Relaxed structures: Pb3CdSSe3

In Pb3CdSSe3, one Cd atom in 4 was replaced by Cu, Ga or Ag. All runs used one cell of 32 atoms, in which the atoms and the lattice relaxed.

Pb3CdSSe3 (P1), relaxed in r2SCAN:
32
Lattice="5.7023 -2.1284 7.2267 7.0187 6.3806 -0.0405 -8.3373 2.1278 7.3067" pbc="T T T"
Se 5.109 4.253 0.71
Pb 3.18 2.126 1.76
Se 1.297 0 2.864
Se 1.296 4.254 2.864
Pb -0.672 2.125 3.733
Pb 6.347 4.252 3.693
Se 4.267 2.126 4.596
Se 4.267 6.38 4.596
Cd 2.439 -0.001 5.475
Cd -4.581 2.127 5.515
Cd 2.438 4.254 5.475
S 0.761 2.127 6.234
S 7.78 4.253 6.194
S 0.76 6.381 6.234
Pb -1.252 0.002 7.207
Pb 5.767 2.128 7.166
Pb -1.253 4.256 7.206
Se 3.792 -0.001 7.977
Se -3.228 2.127 8.017
Se 3.791 4.253 7.977
Pb 1.863 2.126 9.027
Pb 8.882 4.252 8.987
Pb 1.862 6.38 9.027
Se -0.021 -0.001 10.131
Se -0.021 4.254 10.13
Pb -1.99 2.125 10.999
Pb 5.029 4.251 10.959
Se 2.95 2.125 11.863
Se 2.949 6.38 11.862
Cd 1.121 4.253 12.742
S -0.557 2.127 13.501
Pb -2.57 0.002 14.473

Pb3CdSSe3 (P1), relaxed in PBEsol:
32
Lattice="5.6542 -2.1042 7.1444 6.9374 6.3038 -0.0239 -8.2239 2.1019 7.189" pbc="T T T"
Se 5.068 4.202 0.727
Pb 3.151 2.1 1.737
Se 1.278 -0.001 2.822
Se 1.277 4.203 2.821
Pb 6.253 4.2 3.64
Pb -0.685 2.099 3.663
Se 4.206 2.099 4.552
Se 4.205 6.303 4.551
Cd 2.421 -0.001 5.411
Cd -4.518 2.102 5.433
Cd 2.421 4.202 5.41
S 7.716 4.201 6.134
S 0.778 2.101 6.157
S 0.777 6.304 6.156
Pb -1.185 0.001 7.111
Pb -8.124 2.104 7.134
Pb 5.754 2.102 7.088
Pb -1.185 4.205 7.111
Se 3.784 -0.003 7.894
Se -3.155 2.1 7.917
Se 3.783 4.201 7.893
Pb 1.866 2.099 8.904
Pb 8.804 4.2 8.881
Pb 1.865 6.303 8.903
Se -0.007 -0.002 9.988
Se -0.008 4.202 9.988
Pb -1.97 2.098 10.83
Pb 4.968 4.198 10.806
Se 2.921 2.098 11.719
Se 2.92 6.302 11.718
Cd 1.136 4.201 12.576
S -0.507 2.1 13.324

Ga substituting for Cd in Pb3CdSSe3 (P1), 1 in 4, relaxed in PBEsol:
32
Lattice="5.6288 -2.1087 7.1392 6.9076 6.279 -0.0363 -8.2116 2.105 7.2029" pbc="T T T"
Se 5.061 4.185 0.728
Pb 3.129 2.093 1.737
Se 1.267 -0.012 2.84
Se 1.238 4.189 2.814
Pb -0.698 2.083 3.643
Pb 6.215 4.153 3.65
Se 4.168 6.26 4.548
Se 4.143 2.032 4.57
Ga 2.427 -0.017 5.379
Cd -4.513 2.099 5.44
Cd 2.385 4.188 5.404
S 0.782 2.069 6.148
S 7.712 4.25 6.107
S 0.75 6.292 6.158
Pb -1.181 0.005 7.109
Pb 5.731 2.114 7.065
Pb -1.178 4.172 7.102
Pb -8.109 2.118 7.17
Se 3.757 -0.005 7.886
Se -3.171 2.104 7.926
Se 3.754 4.186 7.889
Pb 1.846 2.083 8.886
Pb 8.767 4.177 8.861
Pb 1.837 6.286 8.908
Se -0.015 -0.008 9.994
Se -0.031 4.19 9.997
Pb -1.978 2.089 10.834
Pb 4.916 4.195 10.808
Se 2.897 2.08 11.718
Se 2.86 6.298 11.736
Cd 1.126 4.175 12.579
S -0.526 2.11 13.329

Ag substituting for Cd in Pb3CdSSe3 (P1), 1 in 4, relaxed in r2SCAN:
32
Lattice="5.6982 -2.1237 7.1992 7.0025 6.361 -0.0332 -8.3153 2.1263 7.2672" pbc="T T T"
Se 5.087 4.258 0.731
Pb 3.167 2.117 1.786
Se 1.303 0.007 2.844
Se 1.297 4.224 2.837
Pb -0.677 2.124 3.658
Pb 6.312 4.208 3.686
Se 4.279 2.159 4.575
Se 4.255 6.362 4.568
Ag 2.41 -0.004 5.469
Cd -4.57 2.124 5.487
Cd 2.428 4.259 5.451
S 0.732 2.222 6.235
S 7.735 4.14 6.185
S 0.773 6.38 6.211
Pb 5.789 2.15 7.139
Pb -1.218 0.013 7.153
Pb -1.208 4.213 7.157
Pb -8.248 2.128 7.263
Se 3.783 -0.016 7.97
Se -3.19 2.109 7.983
Se 3.809 4.257 7.95
Pb 1.874 2.112 8.945
Pb 8.885 4.243 8.909
Pb 1.862 6.374 9.02
Se -0.026 0.016 10.074
Se -0.017 4.239 10.075
Pb 4.996 4.271 10.927
Pb -1.997 2.113 10.966
Se 2.953 2.118 11.804
Se 2.974 6.328 11.802
Cd 1.133 4.225 12.689
S -0.53 2.108 13.449

Ag substituting for Cd in Pb3CdSSe3 (P1), 1 in 4, relaxed in PBEsol:
32
Lattice="5.6562 -2.0927 7.1281 6.9182 6.2655 -0.0078 -8.1967 2.1024 7.1522" pbc="T T T"
Se 5.053 4.175 0.748
Pb 3.135 2.082 1.766
Se 1.278 -0.005 2.823
Se 1.273 4.185 2.809
Pb -0.685 2.092 3.592
Pb 6.216 4.142 3.648
Se 4.195 6.271 4.537
Se 4.186 2.08 4.561
Ag 2.379 -0.007 5.418
Cd -4.499 2.099 5.407
Cd 2.416 4.197 5.396
S 0.785 2.147 6.145
S 7.711 4.138 6.122
S 0.794 6.292 6.141
Pb -1.13 0.018 7.06
Pb -8.089 2.105 7.15
Pb 5.773 2.114 7.072
Pb -1.143 4.161 7.07
Se 3.794 -0.004 7.878
Se -3.118 2.089 7.896
Se 3.805 4.197 7.879
Pb 1.888 2.088 8.836
Pb 8.809 4.182 8.832
Pb 1.87 6.282 8.91
Se -0.001 0.013 9.938
Se -0.004 4.179 9.948
Pb -1.97 2.088 10.806
Pb 4.939 4.217 10.795
Se 2.93 2.086 11.678
Se 2.919 6.271 11.697
Cd 1.159 4.174 12.538
S -0.469 2.087 13.286
